RbNaNb2O6 (Pm)

RbNaNb2O6 was built from KNaNb2O6 (Pm) by replacing K by Rb.

Method
Our DFT code relaxed the cell in r2SCAN, with our DFT code's soft PAW datasets, plane waves to 500 eV, Gaussian smearing of 0.02 eV. That geometry also served for the hybrid HSE06 (our DFT code). A copy was also relaxed with PBEsol (our DFT code).

Computing times, on virtual CPUs of a shared AMD EPYC server
Method | k-points | One run
r2SCAN (our DFT code) | 6×6×3 | 48 s on 1 CPU
PBEsol (our DFT code) | 6×6×3 | 25 s on 1 CPU
r2SCAN (our DFT code, second run) | 6×6×3 | 32 s on 1 CPU
TPSSh (VASP) | 3×4×2 | not given
HSE06 (our DFT code) | 3×4×2 | 45 s on 1 CPU
One run is the wall time to compute the 10-atom cell from scratch, at fixed geometry with those k-points, plus any analysis of its bands, orbitals and charges, which differs between methods.

To within 0.02 Å, the relaxed crystal has the higher symmetry Pmm2. In a test of crystals so near a higher symmetry, about one in twenty had stopped over 1 meV per atom short of its minimum. A review of the runs doubts the band gap and volume per atom from r2SCAN (our DFT code), PBEsol (our DFT code), r2SCAN (our DFT code, second run), TPSSh (VASP) and HSE06 (our DFT code), as the cell's symmetry or starting geometry may have kept it from a lower structure.

Properties
Property | Method and value
Band gap (eV) | r2SCAN gives 2.08, HSE06 gives 2.99, PBEsol gives 1.62
Formation energy (eV/atom) | r2SCAN gives −2.708, PBEsol gives −2.537
Volume per atom (Å³) | r2SCAN gives 13.10, PBEsol gives 12.87
Long-wavelength refractive index | r2SCAN gives 2.20, PBEsol gives 2.36
Highest TO phonon at Γ (cm⁻¹) | r2SCAN gives 826, PBEsol gives 816

In r2SCAN the gap is indirect; the valence edge is mainly O p; the conduction edge is mainly Nb d.

Stability
At 0 K, r2SCAN finds it unstable, with imaginary vibration at the zone centre (down to 44i cm⁻¹).

Structure
The crystal is monoclinic (Pm). Its primitive cell in POSCAR format:
RbNaNb2O6
1.0
4.1952 0 0.0133
0 3.9539 0
-0.0231 0 7.8975
O Na Rb Nb
6 1 1 2
Direct
0.5339 0 0.7372
0.5337 0 0.252
0.5535 0.5 0.4945
0.5194 0.5 0.9945
0.0416 0.5 0.2583
0.0417 0.5 0.7306
0.925 0 0.4943
0.0009 0 0.9944
0.4753 0.5 0.2494
0.4755 0.5 0.7391

Na has 8 O at 2.52 to 2.76 Å; Nb has 6 O at 1.82 to 2.38 Å.